Relaxed structures: Ba2N

Films of Ba2N with (10-11) faces were cut to different thicknesses. Each has the bulk's composition, and bare surfaces. The in-plane lattice was held at the bulk's, and all atoms relaxed.

Ba2N (R-3m), relaxed in AM05 (SIESTA):
{"group": "R-3m", "cell": {"a": 3.93, "c": 21.949}, "sites": [["Ba", "6c", 0, 0, 0.2652], ["N", "3a", 0, 0, 0]]}

The (10-11) surface of Ba2N (R-3m), 6.7 Å film, relaxed in PBEsol (Quantum ESPRESSO):
6
Lattice="3.9413 0 0 -1.9707 7.5763 0 0 0 18.1525" pbc="T T F"
Ba 1.971 6.181 6.835
N 0 7.567 7.736
Ba 0 1.899 7.888
Ba 0 7.203 10.265
N 0 1.535 10.417
Ba 1.971 2.92 11.317

The (10-11) surface of Ba2N (R-3m), 6.7 Å film, relaxed in AM05 (SIESTA):
6
Lattice="3.9302 0 0 -1.9651 7.4042 0 0 0 18.1525" pbc="T T F"
Ba 1.965 5.857 7.034
N 0 7.334 7.77
Ba 0 1.833 7.855
Ba 0 7.061 10.298
N 0 1.561 10.383
Ba 1.965 3.038 11.119

The (10-11) surface of Ba2N (R-3m), 10.1 Å film, relaxed in PBEsol (Quantum ESPRESSO):
9
Lattice="3.9413 0 0 -1.9707 7.5763 0 0 0 21.5095" pbc="T T F"
Ba 1.971 6.106 6.69
N 0 7.453 7.713
Ba 0 1.699 8.086
Ba 0 6.811 10.204
N 0 1.017 10.755
Ba 1.971 2.799 11.305
Ba 0 0.335 13.423
N 1.971 2.157 13.796
Ba 0 3.504 14.819

The (10-11) surface of Ba2N (R-3m), 10.1 Å film, relaxed in AM05 (SIESTA):
9
Lattice="3.9302 0 0 -1.9651 7.4042 0 0 0 21.5095" pbc="T T F"
Ba 1.965 5.67 6.897
N 0 7.108 7.771
Ba 0 1.542 8.092
Ba 0 6.581 10.308
N 0 0.994 10.755
Ba 1.965 2.811 11.202
Ba 0 0.445 13.417
N 1.965 2.283 13.739
Ba 0 3.722 14.613

The (10-11) surface of Ba2N (R-3m), 13.4 Å film, relaxed in PBEsol (Quantum ESPRESSO):
12
Lattice="3.9413 0 0 -1.9707 7.5763 0 0 0 24.8664" pbc="T T F"
Ba 1.971 6.117 6.59
N 0 7.403 7.671
Ba 0 1.663 8.131
Ba 0 6.653 10.118
N 0 0.913 10.744
Ba 1.971 2.541 11.48
Ba 0 0.002 13.386
N 1.971 1.629 14.123
Ba 0 3.465 14.748
Ba 1.971 0.879 16.736
N 0 2.715 17.196
Ba 1.971 4.002 18.277

The (10-11) surface of Ba2N (R-3m), 13.4 Å film, relaxed in AM05 (SIESTA):
12
Lattice="3.9302 0 0 -1.9651 7.4042 0 0 0 24.8664" pbc="T T F"
Ba 1.965 5.418 6.947
N 0 6.844 7.815
Ba 0 1.31 8.161
Ba 0 6.302 10.324
N 0 0.776 10.767
Ba 1.965 2.448 11.373
Ba 0 0.037 13.494
N 1.965 1.708 14.1
Ba 0 3.586 14.542
Ba 1.965 1.175 16.706
N 0 3.044 17.051
Ba 1.965 4.471 17.919

The (10-11) surface of Ba2N (R-3m), 16.8 Å film, relaxed in PBEsol (Quantum ESPRESSO):
15
Lattice="3.9413 0 0 -1.9707 7.5763 0 0 0 28.2234" pbc="T T F"
Ba 1.971 6.235 6.491
N 0 7.482 7.615
Ba 0 1.726 8.15
Ba 0 6.643 10.034
N 0 0.861 10.734
Ba 1.971 2.494 11.54
Ba 1.971 7.429 13.313
N 1.971 1.525 14.112
Ba 0 3.198 14.911
Ba 1.971 0.556 16.684
N 0 2.19 17.489
Ba 1.971 3.984 18.189
Ba 0 1.324 20.073
N 1.971 3.145 20.608
Ba 0 4.392 21.733

The (10-11) surface of Ba2N (R-3m), 16.8 Å film, relaxed in AM05 (SIESTA):
15
Lattice="3.9302 0 0 -1.9651 7.4042 0 0 0 28.2234" pbc="T T F"
Ba 1.965 5.608 6.803
N 0 6.985 7.737
Ba 0 1.449 8.219
Ba 0 6.289 10.203
N 0 0.712 10.781
Ba 1.965 2.393 11.524
Ba 1.965 7.197 13.385
N 1.965 1.491 14.112
Ba 0 3.189 14.838
Ba 1.965 0.588 16.699
N 0 2.269 17.442
Ba 1.965 4.096 18.02
Ba 0 1.532 20.005
N 1.965 3.4 20.486
Ba 0 4.777 21.42
